Relaxed structures: TiSSe

One point defect at a time was put into a sheet of TiSSe: Se-on-S antisite; Se vacancy. The perfect cell has 36 atoms. Its lattice was held, and the atoms relaxed.

A neutral Se-on-S antisite in a sheet of TiSSe, 36-atom cell, relaxed in PBEsol (Quantum ESPRESSO):
36
Lattice="0 11.8052 0 -10.2236 -5.9026 0 0 0 15.9835" pbc="T T F"
Se 0 1.968 6.341
S -8.516 -0.972 6.534
S -5.112 -0.984 6.537
S -6.816 1.968 6.534
S -3.42 1.965 6.534
S -8.512 4.91 6.534
S -5.111 4.919 6.537
S -1.707 4.93 6.534
S -6.804 7.867 6.534
S -3.408 7.87 6.534
S 0 7.87 6.537
S -1.712 10.813 6.534
Ti -8.497 -2.938 7.88
Ti -6.814 0.003 7.883
Ti -3.41 -0.001 7.879
Ti -8.518 2.948 7.883
Ti -5.116 2.951 7.883
Ti -1.726 2.964 7.88
Ti -6.814 5.902 7.879
Ti -3.41 5.906 7.883
Ti 0 5.905 7.879
Ti -5.108 8.854 7.883
Ti -1.706 8.85 7.883
Ti 0 11.78 7.88
Se -8.528 -4.914 9.486
Se -6.81 -1.964 9.503
Se -3.406 -1.967 9.505
Se -8.52 0.982 9.505
Se -5.11 0.985 9.505
Se -1.695 0.989 9.486
Se -6.817 3.936 9.505
Se -3.413 3.938 9.503
Se 0 3.925 9.486
Se -5.113 6.887 9.505
Se -1.704 6.884 9.505
Se 0 9.832 9.503

A neutral Se vacancy in a sheet of TiSSe, 36-atom cell, relaxed in PBEsol (Quantum ESPRESSO):
35
Lattice="0 11.8052 0 -10.2236 -5.9026 0 0 0 15.9835" pbc="T T F"
S -1.841 -1.063 6.432
S -8.52 -0.826 6.432
S -4.975 4.84 6.432
S -5.14 -0.988 6.548
S -3.39 1.946 6.548
S -6.806 1.994 6.548
S -1.676 4.914 6.548
S -3.426 7.848 6.548
S -0.01 7.897 6.548
S -10.155 -3.975 6.579
S -6.884 -3.975 6.579
S -8.52 4.998 6.579
Ti -8.52 -2.661 7.707
Ti -0.252 -0.145 7.707
Ti -6.564 5.757 7.707
Ti -5.171 -2.985 7.9
Ti -3.508 -0.049 7.927
Ti -6.808 0.111 7.927
Ti -5.019 2.889 7.927
Ti -1.645 2.917 7.9
Ti -8.52 3.019 7.9
Ti -3.308 5.853 7.927
Ti -0.007 6.014 7.927
Ti -1.797 8.792 7.927
Se -10.135 -1.995 9.469
Se -6.905 -1.995 9.469
Se -3.472 -2.005 9.539
Se -1.636 0.92 9.469
Se -8.52 1.058 9.539
Se -3.343 3.898 9.539
Se -6.795 4.026 9.469
Se -5.18 6.823 9.469
Se -0.021 9.928 9.469
Se -5.112 0.984 9.577
Se -1.704 6.886 9.577
